Cubic LiHfIrSn from first principles

LiHfIrSn was modelled from LiHfIrSi (F-43m) by replacing Si by Sn.

Method
Structure relaxed by r2SCAN in the program VASP. Also run on that structure: the hybrid HSE06 (VASP).

Computing times, on virtual CPUs of a shared Intel Xeon server
Method | k-points | One run
r2SCAN (VASP) | 8×8×8 | not given
MS2 (GPAW) | 8×8×8 | 1.8 min on 2 CPUs
HLE17 (VASP) | 8×8×8 | not given
DD-r2SCANH (VASP) | 5×5×5 | not given
HSE06 (VASP) | 5×5×5 | not given
One run is the wall time to compute the 4-atom cell from scratch, at fixed geometry with those k-points, plus any analysis of its bands, orbitals and charges, which differs between methods. One run of DD-r2SCANH (VASP) leaves out the run for its permittivity.

Spin-orbit coupling is left out of the gap, though the crystal holds Ir. A mobility here is the drift mobility that phonons alone allow, with no impurities, defects or alloy disorder; a Hall mobility can be 0.6 to 2 times that. It is from the Boltzmann equation at the r2SCAN geometry, with bands fitted to a separate HSE06 run and spin–orbit coupling added. The phonons and couplings are PBEsol's, as the program for them takes no meta-GGA. The phonons are adjusted to match the speeds of sound and zone-centre vibrations of r2SCAN (VASP), and PBEsol's permittivity is lowered by a rule tuned to measured ones. In tests with r2SCAN the mobility was 0.7 to 1.2 times the highest measured one for the purest crystals (Si, Ge, GaAs and InP). Across 33 crystals this ratio was typically 1.3, as it was with PBEsol, and between 0.8 and 5 in four cases out of five. A change of under about 10% can be numerical.

Structure
The crystal is cubic (F-43m). Its primitive cell in fractional coordinates:
a, b, c = 4.537, 4.537, 4.537 Å; α, β, γ = 60°, 60°, 60°
Li 0 0 0
Sn 0.25 0.25 0.25
Hf 0.75 0.75 0.75
Ir 0.5 0.5 0.5

Stability
At 0 K, r2SCAN finds no imaginary vibration at the zone centre.

Properties
Method | Band gap (eV) | Formation energy (eV/atom) | Volume per atom (Å³) | Hole mobility at 300 K (mean over directions), in cm²/(V s)
r2SCAN | 2.01 | −0.840 | 16.51 | 59.6
HSE06 | 2.34 | n/a | n/a | n/a

In r2SCAN the gap is indirect; the valence edge is mainly Ir d and Hf d; the conduction edge is mainly Ir d and Hf d.